Computed properties of CdHg4S2Se3 (Imm2)

The starting structure is that of CdHg4Se5 (I-4m2), with 2/5 of the Se replaced by S in one ordered arrangement.

We optimised the atoms and lattice with plane-wave r2SCAN in our DFT code, keeping the symmetry. We then ran the hybrid HSE06 (our DFT code) on the result. For comparison we relaxed it with PBEsol (our DFT code) and the machine-learned potential PET-OMat-S+D3(BJ).

Computing times, on virtual CPUs of a shared AMD EPYC server
Method | k-points | One run
r2SCAN (our DFT code) | 6×6×6 | 1.9 min on 2 CPUs
r2SCAN (VASP) | 6×6×6 | not given
PBEsol (our DFT code) | 6×6×6 | 1.9 min on 1 CPU
r2SCAN+D3(BJ) (our DFT code) | 6×6×6 | 1.8 min on 1 CPU
HSE06 (our DFT code) | 4×4×4 | 90 s on 4 CPUs
PET-OMat-S+D3(BJ) | n/a | under 1 s on 1 CPU
One run is the wall time to compute the 10-atom cell from scratch, at fixed geometry with those k-points, plus any analysis of its bands, orbitals and charges, which differs between methods. Semilocal runs correct the energies, forces and stresses of HSE06 (our DFT code) for a coarse k-mesh, and a single run's time leaves them out.

Spin-orbit coupling is left out of the properties listed below, though the crystal holds Hg. The formation energy's elemental references include the S8 molecule. The HSE06 k-mesh is coarse, which can put its gap about 0.1 eV off.

The crystal is orthorhombic (Imm2). Its primitive cell in fractional coordinates:
a, b, c = 4.303, 4.304, 15.408 Å; α, β, γ = 98.03°, 81.97°, 90°
S 0.7532 0.7468 0.4937
S 0.3473 0.1527 0.3055
Se 0.1537 0.3463 0.6925
Se 0.5491 0.9509 0.9018
Se 0.9467 0.5533 0.1066
Cd 0.4978 0.5022 0.0043
Hg 0.8944 0.1056 0.2112
Hg 0.3002 0.6998 0.3995
Hg 0.706 0.294 0.588
Hg 0.1016 0.8984 0.7969

Cd has 4 Se at 2.65 Å.

At 0 K, PBEsol finds no imaginary vibration at the zone centre.

Band gap (eV): r2SCAN gives 0.00, HSE06 gives 0.31, PBEsol gives 0.00
Formation energy (eV/atom): r2SCAN gives −0.340, PBEsol gives −0.272, PET-OMat-S+D3(BJ) gives −0.243
Volume per atom (Å³): r2SCAN gives 27.97, PBEsol gives 27.26, PET-OMat-S+D3(BJ) gives 27.89
Bulk modulus (GPa): PBEsol gives 55, PET-OMat-S+D3(BJ) gives 51
Harmonic-mean electron mass (m_e): HSE06 gives 0.030
Harmonic-mean hole mass (m_e): HSE06 gives 0.09
Shear modulus (GPa): PBEsol gives 15, PET-OMat-S+D3(BJ) gives 14

It has no band gap in r2SCAN.